Computed properties of LaTeF (P-6m2)

LaTeF was modelled from LaSeF (P-6m2) by replacing Se by Te.

The geometry is from r2SCAN (our DFT code, 500 eV cutoff) under symmetry constraints. Single-point runs followed with the hybrid HSE06 (VASP) and PBEsol+SOC (GPAW). Values from PBEsol (our DFT code) follow a separate relaxation.

Computing times, on virtual CPUs of a shared AMD EPYC server
Method | k-points | One run
r2SCAN (our DFT code) | 8×8×7 | 18 s on 1 CPU
r2SCAN (VASP) | 8×8×7 | not given
PBEsol (our DFT code) | 8×8×7 | 12 s on 1 CPU
PBEsol+SOC (GPAW) | 8×8×7 | not given
mBJ (VASP) | 8×8×7 | not given
HSE06 (VASP) | 4×4×4 | not given
DSH (VASP) | 4×4×4 | not given
One run is the wall time to compute the 3-atom cell from scratch, at fixed geometry with those k-points, plus any analysis of its bands, orbitals and charges, which differs between methods. One run of DSH (VASP) leaves out the run for its permittivity.

The crystal is hexagonal (P-6m2). Its primitive cell in JSON:
{"lattice_angstrom": [[4.3068, 0.0, 0.0], [-2.1534, 3.7298, 0.0], [0.0, 0.0, 4.5538]], "species": ["F", "Te", "La"], "fractional": [[0.6667, 0.3333, 0.0], [0.3333, 0.6667, 0.5], [0.0, 0.0, 0.0]]}

Property | Method and value
Band gap (eV) | r2SCAN gives 1.06, HSE06 gives 1.41, PBEsol gives 0.55, PBEsol+SOC gives 0.33
Formation energy (eV/atom) | r2SCAN gives −3.073, PBEsol gives −2.758
Volume per atom (Å³) | r2SCAN gives 24.38, PBEsol gives 23.41
Bulk modulus (GPa) | PBEsol gives 76
Harmonic-mean electron mass (m_e) | r2SCAN gives 0.300, PBEsol gives 0.210
Harmonic-mean hole mass (m_e) | r2SCAN gives 0.41, PBEsol gives 0.32
Shear modulus (GPa) | PBEsol gives 40
Debye temperature from elasticity (K) | PBEsol gives 283
Highest TO phonon at Γ (cm⁻¹) | r2SCAN gives 251, PBEsol gives 259

In r2SCAN the gap is direct; the valence edge is mainly Te p; the conduction edge is mainly La d. mBJ in the program VASP disagrees on the harmonic-mean electron mass, giving 0.541 m_e. HLE16 in the program VASP disagrees on the harmonic-mean hole mass, giving 0.72 m_e.

At 0 K, r2SCAN finds no imaginary vibration at the zone centre.